Computed properties of PdCoGeSi (Pm)

PdCoGeSi was derived from PdNiGeSi (Pm; itself made from NiGe by substitution) by replacing Ni by Co.

Method
Structure relaxed by PBEsol in the program GPAW. Relaxed separately: the machine-learned potential SevenNet-0.

Computing times, on virtual CPUs of a shared server
Method | k-points | One run
PBEsol (GPAW) | 7×11×7 | 3.4 min on 8 CPUs
r2SCAN (VASP) | 7×11×7 | not given
SevenNet-0 | n/a | under 1 s on 1 CPU
One run is the wall time to compute the 8-atom cell from scratch, at fixed geometry with those k-points, plus any analysis of its bands, orbitals and charges, which differs between methods.

The density of states is a broadened average over interpolated bands, and can be 20% or more from the value at the Fermi level itself. The properties listed below are for a state with no moment on Co.

Properties
Property | PBEsol | SevenNet-0
Formation energy (eV/atom) | −0.517 | −0.502
Volume per atom (Å³) | 13.58 | 13.94
Bulk modulus (GPa) | n/a | 164
Density of states at E_F (states/eV per atom) | 0.32 | n/a

It has no band gap in PBEsol, and the states at the Fermi level are mainly Co d.

Stability
At 0 K, SevenNet-0 finds no imaginary vibration in a supercell of 16 atoms.

Structure
The crystal is monoclinic (Pm). Its primitive cell in POSCAR format:
PdCoGeSi
1.0
5.4167 0 -0.0212
0 3.309 0
-0.022 0 6.0621
Si Co Ge Pd
2 2 2 2
Direct
0.3161 0.5 0.9487
0.1916 0 0.3956
0.4847 0.5 0.3018
0.003 0.5 0.1988
0.6869 0 0.099
0.8195 0.5 0.5508
0.4922 0 0.6888
0.006 0 0.8165